Relaxed structures: Sr2SSe

In Sr2SSe, every Sr atom was replaced by Ca or Ba. Each began in the structure of Sr2SSe, and the atoms and the lattice relaxed within its symmetry.

Sr2SSe (P4/mmm), relaxed in LDA (VASP):
{"group": "P4/mmm", "cell": {"a": 4.264, "c": 6.03}, "sites": [["S", "1c", 0.5, 0.5, 0], ["Se", "1b", 0, 0, 0.5], ["Sr", "1a", 0, 0, 0], ["Sr", "1d", 0.5, 0.5, 0.5]]}

Sr2SSe (P4/mmm), relaxed in MS2 (VASP):
{"group": "P4/mmm", "cell": {"a": 4.354, "c": 6.158}, "sites": [["S", "1c", 0.5, 0.5, 0], ["Se", "1b", 0, 0, 0.5], ["Sr", "1a", 0, 0, 0], ["Sr", "1d", 0.5, 0.5, 0.5]]}

Sr2SSe (P4/mmm), relaxed in optB88-vdW (CP2K):
{"group": "P4/mmm", "cell": {"a": 4.366, "c": 6.174}, "sites": [["S", "1c", 0.5, 0.5, 0], ["Se", "1b", 0, 0, 0.5], ["Sr", "1a", 0, 0, 0], ["Sr", "1d", 0.5, 0.5, 0.5]]}

Ca2SSe (P4/mmm), relaxed in r2SCAN (our DFT code):
{"group": "P4/mmm", "cell": {"a": 4.115, "c": 5.819}, "sites": [["Ca", "1a", 0, 0, 0], ["Ca", "1d", 0.5, 0.5, 0.5], ["S", "1c", 0.5, 0.5, 0], ["Se", "1b", 0, 0, 0.5]]}

Ca2SSe (P4/mmm), relaxed in LDA (VASP):
{"group": "P4/mmm", "cell": {"a": 4.025, "c": 5.692}, "sites": [["Ca", "1a", 0, 0, 0], ["Ca", "1d", 0.5, 0.5, 0.5], ["S", "1c", 0.5, 0.5, 0], ["Se", "1b", 0, 0, 0.5]]}

Ca2SSe (P4/mmm), relaxed in OFR2 (VASP):
{"group": "P4/mmm", "cell": {"a": 4.072, "c": 5.759}, "sites": [["Ca", "1a", 0, 0, 0], ["Ca", "1d", 0.5, 0.5, 0.5], ["S", "1c", 0.5, 0.5, 0], ["Se", "1b", 0, 0, 0.5]]}

Ca2SSe (P4/mmm), relaxed in MS2 (VASP):
{"group": "P4/mmm", "cell": {"a": 4.104, "c": 5.801}, "sites": [["Ca", "1a", 0, 0, 0], ["Ca", "1d", 0.5, 0.5, 0.5], ["S", "1c", 0.5, 0.5, 0], ["Se", "1b", 0, 0, 0.5]]}

Ca2SSe (P4/mmm), relaxed in optB88-vdW (CP2K):
{"group": "P4/mmm", "cell": {"a": 4.119, "c": 5.824}, "sites": [["Ca", "1a", 0, 0, 0], ["Ca", "1d", 0.5, 0.5, 0.5], ["S", "1c", 0.5, 0.5, 0], ["Se", "1b", 0, 0, 0.5]]}

Ba2SSe (P4/mmm), relaxed in r2SCAN (our DFT code):
{"group": "P4/mmm", "cell": {"a": 4.625, "c": 6.541}, "sites": [["Ba", "1a", 0, 0, 0], ["Ba", "1d", 0.5, 0.5, 0.5], ["S", "1c", 0.5, 0.5, 0], ["Se", "1b", 0, 0, 0.5]]}

Ba2SSe (P4/mmm), relaxed in LDA (VASP):
{"group": "P4/mmm", "cell": {"a": 4.515, "c": 6.387}, "sites": [["Ba", "1a", 0, 0, 0], ["Ba", "1d", 0.5, 0.5, 0.5], ["S", "1c", 0.5, 0.5, 0], ["Se", "1b", 0, 0, 0.5]]}

Ba2SSe (P4/mmm), relaxed in OFR2 (VASP):
{"group": "P4/mmm", "cell": {"a": 4.559, "c": 6.449}, "sites": [["Ba", "1a", 0, 0, 0], ["Ba", "1d", 0.5, 0.5, 0.5], ["S", "1c", 0.5, 0.5, 0], ["Se", "1b", 0, 0, 0.5]]}

Ba2SSe (P4/mmm), relaxed in MS2 (VASP):
{"group": "P4/mmm", "cell": {"a": 4.607, "c": 6.516}, "sites": [["Ba", "1a", 0, 0, 0], ["Ba", "1d", 0.5, 0.5, 0.5], ["S", "1c", 0.5, 0.5, 0], ["Se", "1b", 0, 0, 0.5]]}

Ba2SSe (P4/mmm), relaxed in optB88-vdW (CP2K):
{"group": "P4/mmm", "cell": {"a": 4.646, "c": 6.571}, "sites": [["Ba", "1a", 0, 0, 0], ["Ba", "1d", 0.5, 0.5, 0.5], ["S", "1c", 0.5, 0.5, 0], ["Se", "1b", 0, 0, 0.5]]}

Ba2SSe (P4/mmm), held on the lattice of Sr2SSe, relaxed in r2SCAN (our DFT code):
{"group": "P4/mmm", "cell": {"a": 4.357, "c": 6.163}, "sites": [["Ba", "1a", 0, 0, 0], ["Ba", "1d", 0.5, 0.5, 0.5], ["S", "1c", 0.5, 0.5, 0], ["Se", "1b", 0, 0, 0.5]]}

Ba2SSe (P4/mmm), held on the lattice of Sr2SSe, relaxed in PBEsol (our DFT code):
{"group": "P4/mmm", "cell": {"a": 4.304, "c": 6.087}, "sites": [["Ba", "1a", 0, 0, 0], ["Ba", "1d", 0.5, 0.5, 0.5], ["S", "1c", 0.5, 0.5, 0], ["Se", "1b", 0, 0, 0.5]]}

Ba2SSe (P4/mmm), held on the lattice of Sr2SSe, relaxed in LDA (VASP):
{"group": "P4/mmm", "cell": {"a": 4.264, "c": 6.03}, "sites": [["Ba", "1a", 0, 0, 0], ["Ba", "1d", 0.5, 0.5, 0.5], ["S", "1c", 0.5, 0.5, 0], ["Se", "1b", 0, 0, 0.5]]}

Ba2SSe (P4/mmm), held on the lattice of Sr2SSe, relaxed in OFR2 (VASP):
{"group": "P4/mmm", "cell": {"a": 4.313, "c": 6.1}, "sites": [["Ba", "1a", 0, 0, 0], ["Ba", "1d", 0.5, 0.5, 0.5], ["S", "1c", 0.5, 0.5, 0], ["Se", "1b", 0, 0, 0.5]]}

Ba2SSe (P4/mmm), held on the lattice of Sr2SSe, relaxed in MS2 (VASP):
{"group": "P4/mmm", "cell": {"a": 4.354, "c": 6.157}, "sites": [["Ba", "1a", 0, 0, 0], ["Ba", "1d", 0.5, 0.5, 0.5], ["S", "1c", 0.5, 0.5, 0], ["Se", "1b", 0, 0, 0.5]]}

Ba2SSe (P4/mmm), held on the lattice of Sr2SSe, relaxed in optB88-vdW (CP2K):
{"group": "P4/mmm", "cell": {"a": 4.366, "c": 6.174}, "sites": [["Ba", "1a", 0, 0, 0], ["Ba", "1d", 0.5, 0.5, 0.5], ["S", "1c", 0.5, 0.5, 0], ["Se", "1b", 0, 0, 0.5]]}
